Relaxed structures: La2Ir2Ni

Films of La2Ir2Ni with (100) faces were cut to different thicknesses. Each has the bulk's composition, and bare surfaces. Indices refer to the conventional cell of the ordered crystal (Immm). The in-plane lattice was held at the bulk's, and all atoms relaxed.

La2Ir2Ni (Immm), relaxed in PBEsol (our DFT code):
{"group": "Immm", "cell": {"a": 4.26, "b": 5.581, "c": 8.561}, "sites": [["Ir", "4g", 0, 0.2447, 0], ["La", "4i", 0, 0, 0.3034], ["Ni", "2b", 0, 0.5, 0.5]]}

La2Ir2Ni (Immm), relaxed in r2SCAN+rVV10 (our DFT code):
{"group": "Immm", "cell": {"a": 4.262, "b": 5.648, "c": 8.608}, "sites": [["Ir", "4g", 0, 0.2425, 0], ["La", "4i", 0, 0, 0.3044], ["Ni", "2b", 0, 0.5, 0.5]]}

La2Ir2Ni (Immm), relaxed in BLYP (SIESTA):
{"group": "Immm", "cell": {"a": 4.356, "b": 5.834, "c": 8.8}, "sites": [["Ir", "4g", 0, 0.2448, 0], ["La", "4i", 0, 0, 0.3027], ["Ni", "2b", 0, 0.5, 0.5]]}

The (100) surface of La2Ir2Ni (Immm), 4.3 Å film, relaxed in r2SCAN (our DFT code):
10
Lattice="5.6752 0 0 0 8.6554 0 0 0 15.1303" pbc="T T F"
Ni 0 0 6.116
La 2.838 2.101 6.298
La 2.838 6.554 6.298
Ir 1.292 4.328 7.212
Ir 4.383 4.328 7.212
Ir 1.545 0 7.919
Ir 4.13 0 7.919
La 0 2.226 8.832
La 0 6.429 8.832
Ni 2.838 4.328 9.015

The (100) surface of La2Ir2Ni (Immm), 4.3 Å film, relaxed in PBEsol (our DFT code):
10
Lattice="5.5808 0 0 0 8.5608 0 0 0 15.1303" pbc="T T F"
Ni 0 0 6.142
La 2.79 2.026 6.307
La 2.79 6.534 6.307
Ir 1.289 4.28 7.143
Ir 4.292 4.28 7.143
Ir 1.501 0 7.987
Ir 4.079 0 7.987
La 0 2.254 8.823
La 0 6.307 8.823
Ni 2.79 4.28 8.988

The (100) surface of La2Ir2Ni (Immm), 4.3 Å film, relaxed in r2SCAN+rVV10 (our DFT code):
10
Lattice="5.6476 0 0 0 8.6086 0 0 0 15.1303" pbc="T T F"
Ni 0 0 6.121
La 2.824 2.078 6.289
La 2.824 6.531 6.289
Ir 1.291 4.304 7.197
Ir 4.357 4.304 7.197
Ir 1.533 0 7.933
Ir 4.114 0 7.933
La 0 2.227 8.841
La 0 6.382 8.841
Ni 2.824 4.304 9.009

The (100) surface of La2Ir2Ni (Immm), 4.3 Å film, relaxed in BLYP (SIESTA):
10
Lattice="5.8358 0 0 0 8.7987 0 0 0 15.1303" pbc="T T F"
Ni 0 0 6.215
La 2.918 2.132 6.284
La 2.918 6.667 6.284
Ir 1.285 4.399 7.113
Ir 4.55 4.399 7.113
Ir 1.632 0 8.017
Ir 4.203 0 8.017
La 0 2.268 8.846
La 0 6.531 8.846
Ni 2.918 4.399 8.915

The (100) surface of La2Ir2Ni (Immm), 6.4 Å film, relaxed in r2SCAN (our DFT code):
15
Lattice="5.6752 0 0 0 8.6554 0 0 0 17.2606" pbc="T T F"
La 2.838 2.046 6.242
La 2.838 6.609 6.242
Ir 1.341 4.328 6.622
Ir 4.334 4.328 6.622
Ni 0 0 6.885
Ir 1.617 0 8.63
Ir 4.058 0 8.63
La 0 2.568 8.63
Ni 2.838 4.328 8.63
La 0 6.088 8.63
Ni 0 0 10.375
Ir 1.341 4.328 10.638
Ir 4.334 4.328 10.638
La 2.838 2.046 11.018
La 2.838 6.609 11.018

The (100) surface of La2Ir2Ni (Immm), 6.4 Å film, relaxed in PBEsol (our DFT code):
15
Lattice="5.5808 0 0 0 8.5608 0 0 0 17.2606" pbc="T T F"
La 2.79 1.972 6.309
La 2.79 6.589 6.309
Ir 1.326 4.28 6.618
Ir 4.255 4.28 6.618
Ni 0 0 6.806
Ir 1.558 0 8.63
Ir 4.023 0 8.63
La 0 2.555 8.63
Ni 2.79 4.28 8.63
La 0 6.006 8.63
Ni 0 0 10.454
Ir 1.326 4.28 10.643
Ir 4.255 4.28 10.643
La 2.79 1.972 10.951
La 2.79 6.589 10.951

The (100) surface of La2Ir2Ni (Immm), 6.4 Å film, relaxed in r2SCAN+rVV10 (our DFT code):
15
Lattice="5.6476 0 0 0 8.6086 0 0 0 17.2606" pbc="T T F"
La 2.824 2.018 6.25
La 2.824 6.591 6.25
Ir 1.336 4.304 6.625
Ir 4.311 4.304 6.625
Ni 0 0 6.868
Ir 1.602 0 8.63
Ir 4.046 0 8.63
La 0 2.556 8.63
Ni 2.824 4.304 8.63
La 0 6.053 8.63
Ni 0 0 10.392
Ir 1.336 4.304 10.636
Ir 4.311 4.304 10.636
La 2.824 2.018 11.011
La 2.824 6.591 11.011

The (100) surface of La2Ir2Ni (Immm), 6.4 Å film, relaxed in BLYP (SIESTA):
15
Lattice="5.8358 0 0 0 8.7987 0 0 0 17.2606" pbc="T T F"
La 2.918 2.059 6.261
La 2.918 6.739 6.261
Ir 1.359 4.399 6.575
Ir 4.477 4.399 6.575
Ni 0 0 6.864
Ir 1.682 0 8.63
Ir 4.154 0 8.63
La 0 2.606 8.63
Ni 2.918 4.399 8.63
La 0 6.193 8.63
Ni 0 0 10.397
Ir 1.359 4.399 10.685
Ir 4.477 4.399 10.685
La 2.918 2.059 10.999
La 2.918 6.739 10.999

The (100) surface of La2Ir2Ni (Immm), 8.5 Å film, relaxed in r2SCAN (our DFT code):
20
Lattice="5.6752 0 0 0 8.6554 0 0 0 19.3908" pbc="T T F"
La 2.838 2.058 6.249
La 2.838 6.598 6.249
Ni 0 0 6.527
Ir 1.368 4.328 6.905
Ir 4.307 4.328 6.905
Ir 1.58 0 8.3
Ir 4.095 0 8.3
La 0 2.512 8.679
La 0 6.143 8.679
Ni 2.838 4.328 8.956
Ni 0 0 10.435
La 2.838 1.816 10.712
La 2.838 6.84 10.712
Ir 1.257 4.328 11.091
Ir 4.418 4.328 11.091
Ir 1.469 0 12.486
Ir 4.206 0 12.486
Ni 2.838 4.328 12.864
La 0 2.27 13.142
La 0 6.385 13.142

The (100) surface of La2Ir2Ni (Immm), 8.5 Å film, relaxed in PBEsol (our DFT code):
20
Lattice="5.5808 0 0 0 8.5608 0 0 0 19.3908" pbc="T T F"
La 2.79 1.981 6.293
La 2.79 6.58 6.293
Ni 0 0 6.487
Ir 1.348 4.28 6.877
Ir 4.233 4.28 6.877
Ir 1.521 0 8.334
Ir 4.06 0 8.334
La 0 2.503 8.69
La 0 6.058 8.69
Ni 2.79 4.28 8.917
Ni 0 0 10.473
La 2.79 1.778 10.701
La 2.79 6.783 10.701
Ir 1.269 4.28 11.057
Ir 4.311 4.28 11.057
Ir 1.443 0 12.514
Ir 4.138 0 12.514
Ni 2.79 4.28 12.904
La 0 2.299 13.098
La 0 6.261 13.098

The (100) surface of La2Ir2Ni (Immm), 8.5 Å film, relaxed in r2SCAN+rVV10 (our DFT code):
20
Lattice="5.6476 0 0 0 8.6086 0 0 0 19.3908" pbc="T T F"
La 2.824 2.03 6.251
La 2.824 6.579 6.251
Ni 0 0 6.519
Ir 1.362 4.304 6.903
Ir 4.286 4.304 6.903
Ir 1.563 0 8.316
Ir 4.085 0 8.316
La 0 2.502 8.686
La 0 6.106 8.686
Ni 2.824 4.304 8.944
Ni 0 0 10.447
La 2.824 1.802 10.705
La 2.824 6.807 10.705
Ir 1.261 4.304 11.075
Ir 4.387 4.304 11.075
Ir 1.462 0 12.488
Ir 4.186 0 12.488
Ni 2.824 4.304 12.872
La 0 2.274 13.14
La 0 6.334 13.14

The (100) surface of La2Ir2Ni (Immm), 8.5 Å film, relaxed in BLYP (SIESTA):
20
Lattice="5.8358 0 0 0 8.7987 0 0 0 19.3908" pbc="T T F"
La 2.918 2.062 6.228
La 2.918 6.736 6.228
Ni 0 0 6.537
Ir 1.386 4.399 6.799
Ir 4.45 4.399 6.799
Ir 1.642 0 8.326
Ir 4.194 0 8.326
La 0 2.551 8.644
La 0 6.248 8.644
Ni 2.918 4.399 8.895
Ni 0 0 10.496
La 2.918 1.849 10.746
La 2.918 6.95 10.746
Ir 1.276 4.399 11.064
Ir 4.56 4.399 11.064
Ir 1.532 0 12.592
Ir 4.304 0 12.592
Ni 2.918 4.399 12.854
La 0 2.337 13.163
La 0 6.462 13.163
